Relaxed structures from a DFT study of interstitial C in Sc2O3 (Ia-3)

They can include metastable forms and reference structures, such as a clean host or a free molecule. Learned potentials proposed many of the starting structures, and made any amorphous part.

A periodic cell (CO96Sc64), relaxed in r2SCAN:
161
Lattice="-9.8336 -9.8336 0 -9.8336 0 -9.8336 0 -9.8336 -9.8336" pbc="T T T"
O -11.246 -11.074 -18.705
O -13.816 -13.348 -18.375
O -16.017 -15.675 -18.268
Sc -12.642 -14.741 -17.21
Sc -12.005 -9.885 -17.146
Sc -14.763 -12.301 -16.852
Sc -9.752 -7.28 -16.692
O -16.028 -13.797 -16.135
O -13.472 -10.773 -16.132
O -8.508 -8.905 -16.079
O -15.68 -18.273 -16.044
O -13.814 -16.132 -16.04
O -10.786 -11.231 -16.018
O -13.353 -13.455 -15.685
O -11.225 -8.531 -15.716
O -18.215 -15.991 -15.621
Sc -12.295 -16.856 -14.76
Sc -14.746 -14.744 -14.743
Sc -17.2 -12.624 -14.737
Sc -12.295 -11.948 -14.722
Sc -9.827 -9.834 -14.738
Sc -7.352 -7.74 -14.724
Sc -9.818 -4.878 -14.696
O -13.375 -18.38 -13.847
O -16.135 -16.033 -13.805
O -11.222 -13.454 -13.816
O -8.442 -11.127 -13.805
O -13.354 -8.539 -13.811
O -10.77 -16.133 -13.492
O -15.682 -13.352 -13.462
O -13.817 -11.217 -13.46
O -13.46 -15.693 -13.361
O -8.545 -13.819 -13.358
O -6.212 -8.906 -13.362
O -8.902 -8.44 -13.444
O -10.76 -6.304 -13.422
O -18.368 -13.771 -13.324
O -11.122 -10.771 -13.343
Sc -14.767 -17.205 -12.663
Sc -9.829 -12.297 -12.637
Sc -16.858 -14.742 -12.288
Sc -11.951 -14.733 -12.309
Sc -12.645 -9.827 -12.284
Sc -7.729 -9.838 -12.284
Sc -2.84 -9.849 -12.34
Sc -11.941 -4.914 -12.275
Sc -9.845 -17.202 -11.973
Sc -14.758 -12.277 -11.943
Sc -4.922 -12.303 -11.947
Sc -9.833 -7.373 -11.919
O -11.151 -18.723 -11.357
O -8.547 -15.693 -11.214
O -13.474 -13.796 -11.241
O -6.209 -10.786 -11.229
O -16.044 -10.749 -11.228
O -11.125 -8.893 -11.219
O -4.058 -8.485 -11.177
O -8.547 -5.848 -11.221
O -10.767 -13.361 -11.117
O -18.725 -11.235 -11.145
O -8.896 -11.23 -11.119
O -13.81 -8.432 -11.119
O -5.872 -6.306 -11.13
O -10.777 -3.503 -11.111
O -11.24 -16.022 -10.842
O -6.313 -13.469 -10.773
O -16.168 -13.438 -10.791
O -13.359 -11.118 -10.768
O -3.523 -11.129 -10.786
O -8.438 -8.551 -10.763
O -11.229 -6.196 -10.754
Sc -2.554 -7.697 -9.989
Sc -7.379 -16.859 -9.815
Sc -9.84 -14.768 -9.824
Sc -12.298 -12.651 -9.837
Sc -17.206 -11.931 -9.834
Sc -7.38 -11.947 -9.834
Sc -4.922 -9.85 -9.838
Sc -14.749 -9.828 -9.831
Sc -9.835 -9.837 -9.829
Sc -12.289 -7.724 -9.826
Sc -7.383 -7.022 -9.832
Sc -14.748 -4.92 -9.832
Sc -9.837 -4.905 -9.829
Sc -4.956 -4.892 -9.841
Sc -12.302 -2.799 -9.831
O -3.656 -6.185 -8.968
O -8.445 -13.463 -8.896
O -11.228 -11.132 -8.898
O -6.308 -8.551 -8.899
O -16.144 -8.543 -8.894
O -13.349 -6.2 -8.892
O -8.445 -3.618 -8.895
O -15.69 -11.226 -8.55
C -0.827 -8.251 -8.642
O -8.821 -16.122 -8.498
O -13.81 -13.36 -8.55
O -5.858 -11.234 -8.541
O -3.595 -8.895 -8.472
O -10.772 -8.448 -8.543
O -8.914 -6.303 -8.547
O -8.55 -0.943 -8.465
O -11.123 -13.828 -8.444
O -8.547 -10.779 -8.439
O -13.461 -8.892 -8.437
O -6.245 -5.851 -8.44
O -11.124 -3.947 -8.433
O -1.379 -7.155 -8.335
Sc -4.923 -7.368 -7.758
Sc -9.837 -12.301 -7.725
Sc -14.746 -7.37 -7.725
Sc -9.829 -2.441 -7.719
Sc -7.705 -14.726 -7.367
Sc -16.874 -9.829 -7.379
Sc -11.942 -9.841 -7.379
Sc -7.027 -9.833 -7.377
Sc -2.798 -4.966 -7.403
Sc -7.74 -4.911 -7.378
Sc -9.838 -7.373 -7.029
Sc -4.917 -2.471 -7.034
O -13.465 -10.783 -6.323
O -8.547 -8.892 -6.321
O -11.124 -5.849 -6.325
O -6.209 -3.984 -6.312
O -8.88 -13.334 -6.192
O -10.773 -11.23 -6.211
O -5.852 -8.439 -6.212
O -3.961 -6.331 -6.227
O -1.292 -5.741 -6.165
O -8.899 -3.508 -6.205
O -6.306 -11.112 -5.851
O -11.229 -8.544 -5.862
O -8.442 -6.2 -5.859
O -3.519 -3.648 -5.879
O -6.318 -1.295 -5.867
Sc -12.298 -11.958 -4.938
Sc -9.838 -9.831 -4.926
Sc -4.933 -9.818 -4.899
Sc -7.372 -7.72 -4.931
Sc -2.446 -6.999 -4.898
Sc -9.834 -4.913 -4.927
Sc -4.91 -4.921 -4.934
Sc -7.373 -2.811 -4.918
Sc -4.926 -0.011 -4.937
O -8.44 -11.102 -3.982
O -6.305 -6.207 -3.983
O -1.401 -3.619 -3.953
O -3.994 -1.416 -3.654
O -11.135 -10.779 -3.553
O -8.885 -8.431 -3.642
O -5.854 -3.537 -3.634
O -6.206 -8.885 -3.52
O -3.626 -5.848 -3.524
Sc -9.847 -12.278 -2.818
Sc -4.912 -7.367 -2.805
Sc -7.727 -9.82 -2.467
Sc -7.026 -4.925 -2.458
O -3.628 -3.978 -1.384
O -5.857 -6.314 -1.284
O -8.482 -8.545 -0.925
Sc -0.025 -0.063 -0.084

A periodic cell (CO48Sc32), relaxed in r2SCAN:
81
Lattice="0 0 -9.8336 0 9.8336 0 9.8336 0 0" pbc="T T T"
Sc 7.358 2.09 -9.818
Sc 2.467 2.824 -9.824
Sc 9.829 4.952 -9.803
Sc 2.463 7.704 -9.83
Sc 9.823 9.828 -9.817
O 3.548 1.286 -8.932
O 6.304 3.631 -8.891
O 1.399 6.213 -8.887
O 8.44 8.543 -8.89
O 5.856 6.301 -8.552
O 4 8.415 -8.572
O 6.217 0.92 -8.454
O 8.898 1.397 -8.528
O 0.933 3.537 -8.544
O 1.301 8.868 -8.451
O 3.631 3.977 -8.439
O 8.541 5.871 -8.42
Sc 4.946 2.46 -7.76
Sc 0.006 7.369 -7.729
Sc 2.117 4.941 -7.386
Sc 7.031 4.91 -7.369
Sc 2.848 9.815 -7.425
Sc 7.726 9.832 -7.375
Sc 0.013 2.461 -7.036
Sc 4.929 7.365 -7.032
O 1.344 0.95 -6.451
O 4.084 1.332 -6.279
O 8.549 3.97 -6.293
O 3.644 5.855 -6.313
O 6.212 8.889 -6.308
O 5.864 3.515 -6.206
O 0.943 6.319 -6.198
O 8.896 8.42 -6.224
O 8.47 1.269 -5.855
O 1.415 3.658 -5.902
O 6.328 6.205 -5.871
O 3.525 8.529 -5.874
Sc 2.618 2.21 -5.12
Sc 0.073 9.772 -5.059
Sc 7.387 2.793 -4.91
Sc 0.014 4.896 -4.895
Sc 4.956 4.933 -4.912
Sc 2.474 7.015 -4.918
Sc 7.379 7.72 -4.908
Sc 4.913 9.801 -4.922
O 6.289 1.275 -3.982
O 3.599 3.658 -4.021
O 8.446 6.177 -3.991
O 1.431 8.576 -3.972
C 0.998 1.902 -3.761
O 3.531 0.969 -3.572
O 8.885 3.518 -3.596
O 3.982 6.307 -3.628
O 5.833 8.429 -3.63
O 6.225 3.967 -3.519
O 1.295 5.861 -3.526
O 8.513 8.812 -3.539
O 0.141 1.045 -3.324
Sc 4.911 2.457 -2.827
Sc 9.823 7.375 -2.818
Sc 2.8 4.882 -2.475
Sc 7.728 4.922 -2.459
Sc 7.044 9.821 -2.462
Sc 2.161 9.77 -2.394
Sc 4.926 7.348 -2.112
Sc 9.795 2.543 -1.928
O 6.205 5.847 -1.398
O 3.635 8.882 -1.405
O 8.469 0.904 -1.275
O 5.826 1.386 -1.301
O 3.976 3.517 -1.304
O 1.305 4.06 -1.304
O 8.89 6.331 -1.289
O 0.948 8.432 -1.286
O 1.402 1.291 -0.94
O 8.4 3.676 -0.879
O 3.524 6.193 -0.948
O 6.312 8.533 -0.95
Sc 4.919 4.915 -0.009
Sc 7.373 7.025 0
Sc 4.94 9.829 -0.012

A periodic cell (CO48Sc32, charge +1, atomic moments summing to 0.7 μB), relaxed in r2SCAN:
81
Lattice="0 0 -9.8336 0 9.8336 0 9.8336 0 0" pbc="T T T"
Sc 4.921 -0.001 -9.823
Sc 2.45 2.812 -9.829
Sc 4.901 4.934 -9.827
O 3.533 1.298 -8.894
O 6.308 3.626 -8.925
O 1.405 6.233 -8.919
O 8.453 8.557 -8.92
O 8.909 1.415 -8.574
O 0.95 3.571 -8.565
O 8.576 5.866 -8.506
O 5.89 6.302 -8.503
O 3.981 8.429 -8.548
O 1.296 8.919 -8.465
O 6.212 0.966 -8.447
O 3.643 3.985 -8.435
Sc 4.924 2.483 -7.716
Sc 0.011 7.398 -7.742
Sc 7.108 4.856 -7.479
Sc 2.807 0.022 -7.392
Sc 7.749 0.05 -7.426
Sc 2.162 4.958 -7.404
Sc 0.024 2.476 -7.067
Sc 4.907 7.413 -7.068
O 6.186 8.948 -6.359
O 1.309 0.973 -6.329
O 8.593 3.967 -6.35
O 3.747 5.87 -6.275
O 3.979 1.43 -6.214
O 5.888 3.592 -6.181
O 0.995 6.329 -6.232
O 8.945 8.538 -6.244
O 8.448 1.317 -5.87
O 1.447 3.648 -5.903
O 6.711 6.274 -5.907
O 3.518 8.56 -5.887
Sc 0.099 4.868 -4.985
Sc 4.881 0.043 -4.928
Sc 0.053 0.058 -4.946
Sc 2.475 2.137 -4.93
Sc 7.372 2.815 -4.903
Sc 2.491 7.038 -4.927
Sc 7.384 8.078 -4.941
Sc 4.972 4.87 -4.759
C 7.068 5.854 -4.611
O 8.389 6.251 -4.312
O 6.319 1.24 -4.009
O 3.515 3.643 -3.952
O 1.411 8.57 -3.993
O 3.591 0.92 -3.557
O 0.941 1.443 -3.648
O 8.889 3.602 -3.648
O 3.961 6.315 -3.609
O 5.824 8.505 -3.633
O 1.245 5.88 -3.542
O 8.575 8.941 -3.514
O 6.142 3.736 -3.336
Sc 0.033 7.426 -2.813
Sc 4.844 2.38 -2.737
Sc 2.102 0.018 -2.467
Sc 7.619 4.856 -2.454
Sc 7.011 0.032 -2.441
Sc 2.787 4.934 -2.444
Sc 9.828 2.487 -2.131
Sc 4.923 7.391 -2.118
O 8.545 0.966 -1.41
O 1.277 3.985 -1.414
O 6.181 5.861 -1.37
O 8.845 6.31 -1.407
O 3.624 8.92 -1.395
O 5.848 1.367 -1.267
O 3.944 3.534 -1.265
O 0.929 8.44 -1.312
O 1.389 1.303 -0.955
O 8.426 3.649 -0.954
O 3.521 6.222 -0.94
O 6.309 8.547 -0.94
Sc 0.02 4.952 -0.051
Sc 0.002 0.02 -0.024
Sc 7.375 2.115 -0.025
Sc 7.38 7.037 -0.024
Sc 2.463 7.747 -0.019

A periodic cell (CO96Sc64, charge +1, atomic moments summing to 0.7 μB), relaxed in r2SCAN:
161
Lattice="-9.8336 -9.8336 0 -9.8336 0 -9.8336 0 -9.8336 -9.8336" pbc="T T T"
Sc -14.77 -14.76 -19.653
Sc -9.842 -9.841 -19.659
O -11.226 -11.136 -18.734
O -13.815 -13.36 -18.379
O -16.045 -15.703 -18.261
Sc -12.646 -14.751 -17.216
Sc -11.947 -9.855 -17.203
Sc -14.754 -12.3 -16.863
Sc -9.827 -7.414 -16.869
O -16.046 -13.813 -16.146
O -13.464 -10.794 -16.147
O -8.548 -8.915 -16.133
O -15.712 -18.256 -16.035
O -13.813 -16.143 -16.04
O -10.769 -11.246 -16.038
O -18.245 -16.058 -15.711
O -13.361 -13.471 -15.691
O -11.233 -8.566 -15.682
Sc -19.589 -14.831 -14.801
Sc -14.76 -14.744 -14.755
Sc -17.219 -12.639 -14.763
Sc -12.29 -16.837 -14.75
Sc -12.29 -11.959 -14.749
Sc -14.745 -9.869 -14.749
Sc -9.837 -9.853 -14.743
Sc -4.965 -9.777 -14.736
Sc -7.383 -7.729 -14.737
O -13.36 -18.353 -13.813
O -16.16 -16.028 -13.804
O -11.216 -13.468 -13.813
O -8.424 -11.124 -13.804
O -13.357 -8.635 -13.813
O -10.769 -16.139 -13.457
O -15.724 -13.353 -13.458
O -13.809 -11.275 -13.454
O -8.914 -8.434 -13.462
O -10.79 -6.265 -13.466
O -13.468 -15.668 -13.356
O -18.442 -13.805 -13.362
O -11.115 -10.79 -13.351
O -8.534 -13.818 -13.346
O -6.218 -8.868 -13.342
Sc -14.753 -17.177 -12.635
Sc -9.823 -12.297 -12.64
Sc -16.875 -14.742 -12.289
Sc -11.938 -14.746 -12.287
Sc -12.638 -9.873 -12.287
Sc -7.731 -9.83 -12.282
Sc -2.835 -9.787 -12.254
Sc -12.055 -4.994 -12.272
Sc -9.836 -17.206 -11.938
Sc -14.755 -12.305 -11.932
Sc -4.911 -12.287 -11.942
Sc -9.845 -7.372 -11.943
O -11.124 -18.725 -11.216
O -8.553 -15.704 -11.22
O -13.464 -13.823 -11.2
O -16.047 -10.776 -11.209
O -6.204 -10.765 -11.227
O -11.127 -8.894 -11.233
O -8.556 -5.853 -11.233
O -10.827 -3.543 -11.221
O -10.773 -13.353 -11.122
O -18.741 -11.255 -11.127
O -8.896 -11.22 -11.119
O -13.82 -8.503 -11.092
O -3.985 -8.422 -11.112
O -5.861 -6.291 -11.115
O -11.23 -16.039 -10.765
O -16.147 -13.465 -10.76
O -6.315 -13.461 -10.761
O -13.368 -11.15 -10.753
O -3.523 -11.117 -10.77
O -8.444 -8.532 -10.769
O -11.247 -6.205 -10.773
Sc -9.837 -4.909 -9.853
Sc -7.39 -16.883 -9.814
Sc -9.823 -14.749 -9.843
Sc -12.285 -12.649 -9.824
Sc -17.213 -11.949 -9.828
Sc -7.373 -11.935 -9.834
Sc -14.747 -9.858 -9.813
Sc -9.829 -9.829 -9.841
Sc -4.922 -9.829 -9.822
Sc -12.306 -7.73 -9.843
Sc -2.451 -7.736 -9.828
Sc -7.376 -7.014 -9.827
Sc -4.92 -4.912 -9.82
Sc -12.302 -2.816 -9.843
O -8.437 -13.457 -8.899
O -11.226 -11.116 -8.896
O -16.15 -8.57 -8.881
O -6.304 -8.53 -8.887
O -13.366 -6.21 -8.898
O -3.519 -6.223 -8.896
O -8.438 -3.631 -8.897
O -10.766 -8.416 -8.555
O -8.905 -16.148 -8.545
O -11.1 -13.819 -8.453
O -13.784 -13.381 -8.478
O -15.694 -11.262 -8.523
O -5.853 -11.22 -8.547
O -0.937 -8.459 -8.543
O -8.886 -6.281 -8.546
O -11.122 -3.98 -8.471
O -8.542 -10.764 -8.439
O -13.463 -8.89 -8.438
O -3.628 -8.894 -8.428
O -6.19 -5.853 -8.424
O -8.547 -0.944 -8.445
Sc -9.829 -12.281 -7.724
Sc -14.754 -7.375 -7.723
Sc -4.912 -7.373 -7.698
Sc -9.83 -2.47 -7.725
Sc -7.72 -14.746 -7.401
Sc -16.874 -9.836 -7.364
Sc -11.914 -9.783 -7.411
Sc -7.017 -9.829 -7.38
Sc -2.735 -5 -7.445
Sc -7.684 -4.902 -7.356
Sc -9.825 -7.338 -7.032
Sc -4.931 -2.43 -7.036
O -13.481 -10.713 -6.33
O -8.529 -8.864 -6.32
O -1.255 -5.905 -6.327
O -11.113 -5.83 -6.312
O -6.091 -3.983 -6.255
O -8.897 -13.37 -6.216
O -10.729 -11.136 -6.223
O -5.834 -8.441 -6.196
O -3.949 -6.265 -6.158
O -8.846 -3.515 -6.203
O -6.326 -11.131 -5.869
O -11.218 -8.518 -5.853
O -8.418 -6.19 -5.858
O -3.152 -3.568 -5.871
O -6.307 -1.283 -5.849
Sc -12.288 -11.593 -4.923
Sc -9.781 -9.775 -4.931
Sc -7.356 -7.718 -4.922
Sc -2.471 -7.068 -4.878
Sc -9.819 -4.91 -4.91
Sc -7.344 -2.819 -4.896
Sc -4.867 -4.988 -4.739
C -2.796 -3.975 -4.569
O -1.464 -3.607 -4.285
O -8.446 -11.116 -3.979
O -6.313 -6.221 -3.936
O -8.878 -8.418 -3.625
O -5.85 -3.537 -3.594
O -4.015 -1.299 -3.617
O -11.104 -10.728 -3.497
O -6.235 -8.958 -3.549
O -3.684 -6.131 -3.321
Sc -9.816 -12.256 -2.792
Sc -4.986 -7.494 -2.727
Sc -7.73 -9.841 -2.455
Sc -7.035 -4.927 -2.423
O -3.659 -3.99 -1.371
O -5.886 -6.338 -1.249
O -8.445 -8.564 -0.936

A periodic cell (CO48Sc32, charge +1, atomic moments summing to 0.7 μB), relaxed in r2SCAN:
81
Lattice="0 0 -9.8336 0 9.8336 0 9.8336 0 0" pbc="T T T"
Sc 0.027 0.006 -9.81
Sc 9.818 4.917 -9.811
Sc 7.379 7.026 -9.812
Sc 2.465 7.733 -9.816
O 3.497 1.268 -8.898
O 6.344 3.656 -8.895
O 1.381 6.215 -8.89
O 8.463 8.544 -8.888
O 6.219 0.916 -8.469
O 8.912 1.388 -8.528
O 0.932 3.534 -8.528
O 3.621 4.012 -8.473
O 5.867 6.323 -8.522
O 3.973 8.434 -8.523
O 8.539 5.855 -8.395
O 1.306 8.902 -8.395
Sc 4.918 2.464 -8.034
Sc 0.007 7.379 -7.709
Sc 2.101 4.931 -7.375
Sc 7.053 4.954 -7.378
Sc 2.792 9.804 -7.376
Sc 7.739 9.828 -7.374
Sc 0.004 2.461 -7.012
Sc 4.92 7.381 -6.994
O 1.353 0.97 -6.273
O 8.489 3.954 -6.275
O 3.618 5.861 -6.286
O 6.224 8.898 -6.285
O 4.093 1.648 -6.249
O 5.738 3.289 -6.246
O 0.942 6.322 -6.195
O 8.9 8.436 -6.195
O 8.468 1.273 -5.85
O 1.373 3.649 -5.85
O 6.282 6.139 -5.831
O 3.562 8.623 -5.829
C 4.926 2.452 -5.444
Sc 9.827 4.94 -4.906
Sc 2.455 7.063 -4.905
Sc 7.388 7.695 -4.903
Sc 0.015 9.817 -4.907
Sc 5.037 0.022 -4.837
Sc 2.393 2.18 -4.822
Sc 7.446 2.743 -4.827
Sc 4.815 4.913 -4.837
O 8.439 6.197 -3.961
O 1.404 8.559 -3.96
O 6.531 1.203 -3.797
O 3.324 3.721 -3.811
O 3.638 0.937 -3.557
O 0.926 1.402 -3.609
O 8.915 3.521 -3.609
O 6.208 3.989 -3.561
O 3.967 6.334 -3.617
O 5.877 8.427 -3.616
O 1.273 5.892 -3.518
O 8.572 8.864 -3.517
Sc 4.924 2.463 -2.867
Sc 0.004 7.378 -2.778
Sc 2.12 0 -2.451
Sc 7.723 4.925 -2.452
Sc 2.749 4.976 -2.383
Sc 7.098 9.777 -2.374
Sc 0.005 2.463 -2.08
Sc 4.922 7.38 -2.103
O 8.581 0.933 -1.351
O 1.264 3.994 -1.354
O 6.211 5.862 -1.398
O 3.633 8.897 -1.399
O 5.848 1.394 -1.257
O 3.998 3.529 -1.259
O 8.889 6.309 -1.264
O 0.954 8.447 -1.266
O 1.406 1.296 -0.935
O 8.437 3.628 -0.937
O 3.545 6.242 -0.899
O 6.295 8.512 -0.894
Sc 7.404 2.096 -0.015
Sc 2.44 2.829 -0.02
Sc 4.922 4.957 -0.026
Sc 4.921 9.801 -0.024

A periodic cell (CO48Sc32, charge +4), relaxed in HSE06:
81
Lattice="0 0 -9.8336 0 9.8336 0 9.8336 0 0" pbc="T T T"
Sc 7.317 2.087 -9.83
Sc 2.523 2.816 -9.813
Sc 9.813 4.971 -9.805
Sc 7.355 7.056 -9.81
Sc 0.003 9.773 -9.813
Sc 4.943 9.818 -9.832
O 1.394 6.25 -8.957
O 3.548 1.292 -8.906
O 6.315 3.62 -8.915
O 8.447 8.547 -8.881
O 8.902 1.395 -8.563
O 5.858 6.298 -8.557
O 3.985 8.441 -8.552
O 6.224 0.93 -8.457
O 3.663 3.993 -8.484
O 1.015 3.594 -8.364
O 8.552 5.867 -8.424
O 1.293 8.899 -8.431
Sc 4.942 2.455 -7.782
Sc 9.83 7.392 -7.773
Sc 2.228 5.096 -7.577
Sc 7.013 4.927 -7.405
Sc 2.83 9.818 -7.403
Sc 7.695 9.807 -7.399
Sc 9.762 2.398 -7.099
Sc 4.936 7.372 -7.043
O 1.346 1.031 -6.275
O 8.538 3.971 -6.27
O 3.645 5.855 -6.308
O 0.995 6.261 -6.282
O 6.226 8.877 -6.307
O 4.09 1.338 -6.248
O 5.829 3.526 -6.242
O 8.91 8.376 -6.211
O 8.464 1.258 -5.864
O 6.329 6.202 -5.868
O 3.532 8.534 -5.869
O 1.003 3.39 -5.128
Sc 9.674 5.25 -5.05
Sc 2.756 2.02 -4.988
Sc 7.227 2.741 -5.042
Sc 9.814 9.699 -5.031
Sc 4.946 4.948 -4.922
Sc 2.5 7.033 -4.912
Sc 7.327 7.732 -4.908
Sc 4.952 9.755 -4.922
C 0.362 2.809 -4.201
O 6.279 1.266 -3.995
O 3.571 3.613 -4.043
O 1.407 8.631 -3.961
O 8.377 6.208 -3.914
O 0.804 1.714 -3.686
O 9.142 3.339 -3.686
O 6.331 3.934 -3.557
O 1.227 5.889 -3.581
O 3.961 6.292 -3.625
O 5.865 8.425 -3.621
O 8.567 8.909 -3.563
O 3.584 0.933 -3.55
Sc 4.957 2.463 -2.796
Sc 0 7.412 -2.764
Sc 2.786 4.923 -2.465
Sc 7.033 9.823 -2.463
Sc 7.651 5 -2.367
Sc 2.192 9.751 -2.381
Sc 4.919 7.367 -2.112
Sc 9.809 2.43 -1.747
O 6.203 5.871 -1.393
O 3.647 8.884 -1.396
O 8.54 0.914 -1.343
O 5.857 1.38 -1.303
O 3.968 3.536 -1.327
O 1.279 3.974 -1.305
O 8.884 6.327 -1.259
O 0.971 8.439 -1.277
O 3.526 6.201 -0.957
O 6.31 8.541 -0.952
O 1.413 1.266 -0.95
O 8.423 3.647 -0.944
Sc 4.93 4.918 -0.027
Sc 2.502 7.735 -0.009

A periodic cell (CO48Sc32, charge +3, net moment 1 μB), relaxed in HSE06:
81
Lattice="0 0 -9.8336 0 9.8336 0 9.8336 0 0" pbc="T T T"
Sc 7.349 2.094 -9.83
Sc 2.509 2.82 -9.803
Sc 9.817 4.955 -9.798
Sc 7.366 7.049 -9.814
Sc 0.009 9.808 -9.809
O 3.545 1.296 -8.898
O 6.321 3.623 -8.909
O 1.403 6.241 -8.938
O 8.464 8.54 -8.9
O 8.909 1.402 -8.558
O 5.861 6.302 -8.553
O 3.985 8.444 -8.551
O 6.217 0.935 -8.466
O 3.662 3.996 -8.47
O 1.004 3.582 -8.362
O 8.554 5.869 -8.424
O 1.3 8.897 -8.435
Sc 4.946 2.457 -7.765
Sc 0 7.394 -7.759
Sc 2.206 5.073 -7.544
Sc 7.02 4.925 -7.392
Sc 2.825 9.826 -7.392
Sc 7.684 9.796 -7.417
Sc 9.76 2.402 -7.029
Sc 4.93 7.371 -7.038
O 1.329 0.995 -6.283
O 8.533 3.98 -6.277
O 3.641 5.853 -6.3
O 0.99 6.253 -6.257
O 6.214 8.868 -6.31
O 4.061 1.358 -6.232
O 5.845 3.524 -6.227
O 8.912 8.383 -6.208
O 8.354 1.204 -5.93
O 6.327 6.204 -5.863
O 3.532 8.538 -5.864
O 1.06 3.414 -5.166
Sc 7.277 2.749 -5.014
Sc 9.722 5.184 -4.992
Sc 9.799 9.748 -5.01
Sc 2.703 2.04 -4.946
Sc 4.952 4.941 -4.916
Sc 2.495 7.039 -4.904
Sc 7.341 7.731 -4.912
Sc 4.953 9.776 -4.924
C 0.212 2.651 -4.437
O 6.288 1.274 -3.982
O 3.592 3.616 -4.02
O 1.397 8.631 -3.968
O 8.393 6.205 -3.915
O 0.821 1.665 -3.701
O 9.118 3.349 -3.709
O 3.97 6.296 -3.623
O 5.866 8.433 -3.623
O 8.558 8.911 -3.554
O 3.597 0.936 -3.537
O 6.319 3.945 -3.546
O 1.252 5.916 -3.545
Sc 4.963 2.468 -2.793
Sc 0.002 7.419 -2.765
Sc 2.793 4.92 -2.463
Sc 7.036 9.832 -2.457
Sc 7.671 4.986 -2.379
Sc 2.175 9.774 -2.396
Sc 4.922 7.372 -2.111
Sc 0.005 2.457 -1.85
O 8.555 0.933 -1.358
O 6.213 5.868 -1.395
O 3.64 8.891 -1.4
O 5.866 1.385 -1.297
O 3.973 3.535 -1.312
O 1.293 3.989 -1.296
O 8.894 6.322 -1.258
O 0.968 8.453 -1.279
O 1.416 1.285 -0.962
O 8.441 3.644 -0.958
O 3.534 6.206 -0.953
O 6.31 8.542 -0.947
Sc 4.934 4.919 -0.02
Sc 2.496 7.74 -0.01
Sc 4.937 9.829 -0.002

A periodic cell (CO48Sc32, charge +2), relaxed in HSE06:
81
Lattice="0 0 -9.8336 0 9.8336 0 9.8336 0 0" pbc="T T T"
Sc 7.324 2.074 -9.785
Sc 0.02 4.96 -9.816
Sc 7.378 7.029 -9.819
Sc 2.488 7.7 -9.819
Sc 9.832 9.745 -9.786
Sc 4.935 9.818 -9.823
O 3.535 1.288 -8.902
O 6.308 3.615 -8.885
O 1.39 6.223 -8.918
O 8.451 8.522 -8.867
O 0.94 3.512 -8.621
O 8.914 1.374 -8.539
O 3.655 3.976 -8.49
O 5.879 6.294 -8.549
O 3.987 8.444 -8.544
O 6.207 0.925 -8.435
O 8.566 5.85 -8.421
O 1.301 8.883 -8.421
Sc 4.915 2.459 -7.76
Sc 0.017 7.367 -7.735
Sc 7.041 4.922 -7.379
Sc 2.199 4.962 -7.448
Sc 2.819 9.828 -7.379
Sc 7.716 9.821 -7.373
Sc 0.039 2.472 -7.057
Sc 4.947 7.38 -7.037
O 3.67 5.891 -6.312
O 6.223 8.884 -6.28
O 1.305 0.958 -6.247
O 4.019 1.385 -6.231
O 5.83 3.534 -6.235
O 8.564 3.953 -6.235
O 1.022 6.369 -6.241
O 8.901 8.418 -6.199
O 1.548 3.677 -6.069
O 8.437 1.267 -5.867
O 6.335 6.202 -5.866
O 3.542 8.559 -5.868
Sc 2.587 2.202 -5.051
Sc 0.121 5.017 -5.06
Sc 7.229 2.742 -5.021
Sc 9.783 9.752 -5.004
Sc 4.936 4.955 -4.917
Sc 2.513 7.069 -4.918
Sc 7.365 7.693 -4.902
Sc 4.906 9.805 -4.909
O 6.246 1.271 -3.987
C 0.085 2.998 -4.005
O 3.565 3.659 -3.997
O 8.481 6.107 -3.969
O 1.394 8.656 -3.957
O 0.726 1.9 -3.715
O 3.518 0.983 -3.555
O 6.254 3.958 -3.559
O 1.319 5.912 -3.566
O 3.995 6.321 -3.626
O 5.867 8.434 -3.617
O 8.551 8.877 -3.538
O 8.757 3.053 -3.421
Sc 4.906 2.461 -2.811
Sc 0.009 7.367 -2.803
Sc 2.806 4.923 -2.474
Sc 7.02 9.824 -2.453
Sc 7.686 4.946 -2.415
Sc 2.199 9.748 -2.386
Sc 4.938 7.36 -2.104
Sc 9.796 2.402 -1.665
O 1.28 3.975 -1.391
O 6.223 5.85 -1.401
O 3.655 8.876 -1.392
O 8.527 0.869 -1.293
O 5.849 1.378 -1.294
O 3.984 3.538 -1.313
O 8.879 6.314 -1.29
O 0.974 8.402 -1.273
O 1.423 1.23 -0.955
O 8.415 3.64 -0.876
O 3.546 6.2 -0.946
O 6.314 8.533 -0.936
Sc 2.509 2.819 -0.005
Sc 4.935 4.914 -0.013
